Relaxed structures: GaB2N3

Films of GaB2N3 with (100) faces were cut to different thicknesses. Each has the bulk's composition, and bare surfaces. Indices refer to the conventional cell of the ordered crystal (Imm2). The in-plane lattice was held at the bulk's, and all atoms relaxed.

The (100) surface of GaB2N3 (Imm2), 4.1 Å film, relaxed in r2SCAN (VASP):
18
Lattice="8.2452 0 0 0 3.9717 0 0 0 15.7237" pbc="T T F"
N 4.123 2.592 6.414
Ga 0 2.1 6.5
N 1.614 3.017 6.527
N 6.631 3.017 6.527
B 2.781 2.16 6.734
B 5.464 2.16 6.734
N 0 0.654 7.862
N 2.579 1.059 7.862
N 5.666 1.059 7.862
B 1.397 3.925 7.862
B 6.848 3.925 7.862
Ga 4.123 3.966 7.862
B 2.781 2.16 8.99
B 5.464 2.16 8.99
Ga 0 2.1 9.224
N 1.614 3.017 9.197
N 6.631 3.017 9.197
N 4.123 2.592 9.309

The (100) surface of GaB2N3 (Imm2), 4.1 Å film, relaxed in PBEsol (VASP):
18
Lattice="8.2324 0 0 0 3.9631 0 0 0 15.7237" pbc="T T F"
N 4.116 2.586 6.414
Ga 0 2.099 6.51
N 1.61 3.016 6.529
N 6.623 3.016 6.529
B 2.775 2.154 6.74
B 5.457 2.154 6.74
N 0 0.648 7.862
N 2.571 1.054 7.862
N 5.661 1.054 7.862
B 1.393 3.913 7.862
B 6.839 3.913 7.862
Ga 4.116 3.956 7.862
B 2.775 2.154 8.984
B 5.457 2.154 8.984
Ga 0 2.099 9.214
N 1.61 3.016 9.194
N 6.623 3.016 9.194
N 4.116 2.586 9.309

The (100) surface of GaB2N3 (Imm2), 5.4 Å film, relaxed in r2SCAN (VASP):
24
Lattice="8.2452 0 0 0 3.9717 0 0 0 17.0855" pbc="T T F"
Ga 0 2.154 6.509
N 4.123 2.564 6.462
N 1.631 3.019 6.569
N 6.614 3.019 6.569
B 2.778 2.14 6.822
B 5.467 2.14 6.822
N 0 0.695 7.738
B 1.402 0.009 7.751
B 6.843 0.009 7.751
Ga 4.123 3.963 7.75
N 2.573 1.065 7.855
N 5.673 1.065 7.855
N 1.55 3.051 9.231
N 6.695 3.051 9.231
Ga 0 1.977 9.335
B 2.721 1.995 9.335
B 5.524 1.995 9.335
N 4.123 2.681 9.347
B 1.345 0.154 10.264
B 6.901 0.154 10.264
N 2.491 1.033 10.517
N 5.754 1.033 10.517
Ga 4.123 0.168 10.577
N 0 0.579 10.623

The (100) surface of GaB2N3 (Imm2), 5.4 Å film, relaxed in PBEsol (VASP):
24
Lattice="8.2324 0 0 0 3.9631 0 0 0 17.0855" pbc="T T F"
Ga 0 2.148 6.532
N 4.116 2.559 6.459
N 1.626 3.018 6.575
N 6.606 3.018 6.575
B 2.771 2.137 6.825
B 5.462 2.137 6.825
Ga 4.116 3.956 7.746
B 1.398 0.002 7.772
B 6.834 0.002 7.772
N 0 0.689 7.752
N 2.567 1.065 7.864
N 5.666 1.065 7.864
N 1.55 3.046 9.222
N 6.683 3.046 9.222
Ga 0 1.975 9.34
B 2.718 1.984 9.314
B 5.514 1.984 9.314
N 4.116 2.67 9.333
B 1.345 0.156 10.26
B 6.887 0.156 10.26
N 2.49 1.037 10.511
N 5.743 1.037 10.511
Ga 4.116 0.167 10.553
N 0 0.578 10.626

The (100) surface of GaB2N3 (Imm2), 6.8 Å film, relaxed in r2SCAN (VASP):
30
Lattice="8.2452 0 0 0 3.9717 0 0 0 18.4474" pbc="T T F"
N 4.123 2.547 6.418
Ga 0 2.157 6.495
N 1.633 3.03 6.582
N 6.612 3.03 6.582
B 2.777 2.148 6.805
B 5.468 2.148 6.805
Ga 4.123 0.001 7.724
N 0 0.686 7.749
B 1.407 3.958 7.834
B 6.838 3.958 7.834
N 2.574 1.081 7.885
N 5.671 1.081 7.885
Ga 0 1.942 9.224
B 2.732 2.007 9.224
B 5.514 2.007 9.224
N 4.123 2.723 9.224
N 1.547 3.095 9.224
N 6.699 3.095 9.224
N 2.574 1.081 10.563
N 5.671 1.081 10.563
B 1.407 3.958 10.613
B 6.838 3.958 10.613
Ga 4.123 0.001 10.724
N 0 0.686 10.698
B 2.777 2.148 11.642
B 5.468 2.148 11.642
N 1.633 3.03 11.866
N 6.612 3.03 11.866
Ga 0 2.157 11.952
N 4.123 2.547 12.03

The (100) surface of GaB2N3 (Imm2), 6.8 Å film, relaxed in PBEsol (VASP):
30
Lattice="8.2324 0 0 0 3.9631 0 0 0 18.4474" pbc="T T F"
N 4.116 2.543 6.423
Ga 0 2.153 6.51
N 1.628 3.028 6.588
N 6.604 3.028 6.588
B 2.771 2.143 6.813
B 5.461 2.143 6.813
Ga 4.116 0.001 7.73
N 0 0.681 7.757
B 1.404 3.949 7.841
B 6.828 3.949 7.841
N 2.567 1.077 7.89
N 5.665 1.077 7.89
Ga 0 1.943 9.224
B 2.726 2.001 9.224
B 5.506 2.001 9.224
N 4.116 2.712 9.224
N 1.547 3.09 9.224
N 6.685 3.09 9.224
N 2.567 1.077 10.558
N 5.665 1.077 10.558
B 1.404 3.949 10.606
B 6.828 3.949 10.606
Ga 4.116 0.001 10.717
N 0 0.681 10.691
B 2.771 2.143 11.634
B 5.461 2.143 11.634
Ga 0 2.153 11.937
N 1.628 3.028 11.859
N 6.604 3.028 11.859
N 4.116 2.543 12.025

The (100) surface of GaB2N3 (Imm2), 8.2 Å film, relaxed in r2SCAN (VASP):
36
Lattice="8.2452 0 0 0 3.9717 0 0 0 19.8092" pbc="T T F"
N 4.123 2.538 6.423
Ga 0 2.161 6.478
N 1.637 3.027 6.59
N 6.609 3.027 6.59
B 2.776 2.141 6.819
B 5.469 2.141 6.819
Ga 4.123 0 7.708
N 0 0.693 7.723
B 1.409 3.969 7.824
B 6.836 3.969 7.824
N 2.573 1.078 7.892
N 5.672 1.078 7.892
Ga 0 1.974 9.197
N 4.123 2.704 9.218
N 1.554 3.1 9.234
N 6.691 3.1 9.234
B 2.724 2.004 9.269
B 5.521 2.004 9.269
B 1.399 0.018 10.54
B 6.846 0.018 10.54
N 0 0.718 10.591
N 2.569 1.114 10.576
N 5.676 1.114 10.576
Ga 4.123 3.959 10.612
N 1.55 3.064 11.917
N 6.695 3.064 11.917
B 2.714 1.983 11.985
B 5.531 1.983 11.985
Ga 0 1.986 12.102
N 4.123 2.679 12.086
B 1.346 0.155 12.991
B 6.899 0.155 12.991
N 2.486 1.041 13.219
N 5.759 1.041 13.219
Ga 4.123 0.175 13.331
N 0 0.552 13.386

The (100) surface of GaB2N3 (Imm2), 8.2 Å film, relaxed in PBEsol (VASP):
36
Lattice="8.2324 0 0 0 3.9631 0 0 0 19.8092" pbc="T T F"
N 4.116 2.534 6.429
Ga 0 2.156 6.5
N 1.631 3.026 6.6
N 6.601 3.026 6.6
B 2.771 2.137 6.828
B 5.462 2.137 6.828
Ga 4.116 0.001 7.715
N 0 0.687 7.736
B 1.405 3.958 7.837
B 6.827 3.958 7.837
N 2.566 1.075 7.901
N 5.666 1.075 7.901
Ga 0 1.971 9.202
N 4.116 2.695 9.218
N 1.554 3.094 9.235
N 6.678 3.094 9.235
B 2.718 1.998 9.266
B 5.514 1.998 9.266
B 1.398 0.016 10.543
B 6.834 0.016 10.543
N 0 0.713 10.591
N 2.562 1.113 10.574
N 5.67 1.113 10.574
Ga 4.116 3.953 10.607
N 1.55 3.057 11.909
N 6.682 3.057 11.909
B 2.711 1.976 11.972
B 5.522 1.976 11.972
Ga 0 1.982 12.095
N 4.116 2.668 12.073
B 1.346 0.156 12.981
B 6.887 0.156 12.981
N 2.485 1.044 13.209
N 5.748 1.044 13.209
Ga 4.116 0.175 13.309
N 0 0.552 13.38
